Relaxed structures: PNbS4

Biaxial strain was applied to PNbS4 in the (001) plane. Positive strain is tensile. Indices refer to the conventional cell of the ordered crystal (I-4). The atoms and the rest of the lattice relaxed, so that the only stress is the imposed one.

PNbS4 (I-4), relaxed in PBEsol:
{"group": "I-4", "cell": {"a": 5.587, "c": 9.461}, "sites": [["Nb", "2c", 0, 0.5, 0.25], ["P", "2a", 0, 0, 0], ["S", "8g", 0.2256, 0.7715, 0.1224]]}

PNbS4 (I-4), -2% biaxial strain in the (001) plane, relaxed in PBEsol:
{"group": "I-4", "cell": {"a": 5.476, "c": 9.657}, "sites": [["Nb", "2c", 0, 0.5, 0.25], ["P", "2a", 0, 0, 0], ["S", "8g", 0.2285, 0.2314, 0.8778]]}

PNbS4 (I-4), -1% biaxial strain in the (001) plane, relaxed in PBEsol:
{"group": "I-4", "cell": {"a": 5.532, "c": 9.558}, "sites": [["Nb", "2c", 0, 0.5, 0.25], ["P", "2a", 0, 0, 0], ["S", "8g", 0.2284, 0.7715, 0.1223]]}

PNbS4 (I-4), +1% biaxial strain in the (001) plane, relaxed in PBEsol:
{"group": "I-4", "cell": {"a": 5.644, "c": 9.361}, "sites": [["Nb", "2c", 0, 0.5, 0.25], ["P", "2a", 0, 0, 0], ["S", "8g", 0.2226, 0.7714, 0.1224]]}

PNbS4 (I-4), +2% biaxial strain in the (001) plane, relaxed in PBEsol:
{"group": "I-4", "cell": {"a": 5.7, "c": 9.262}, "sites": [["Nb", "2c", 0, 0.5, 0.25], ["P", "2a", 0, 0, 0], ["S", "8g", 0.2197, 0.7712, 0.1224]]}

PNbS4 (I-4), +2% biaxial strain in the (001) plane, other dimensions held, relaxed in PBEsol:
{"group": "I-4", "cell": {"a": 5.7, "c": 9.46}, "sites": [["Nb", "2c", 0, 0.5, 0.25], ["P", "2a", 0, 0, 0], ["S", "8g", 0.2167, 0.7694, 0.122]]}
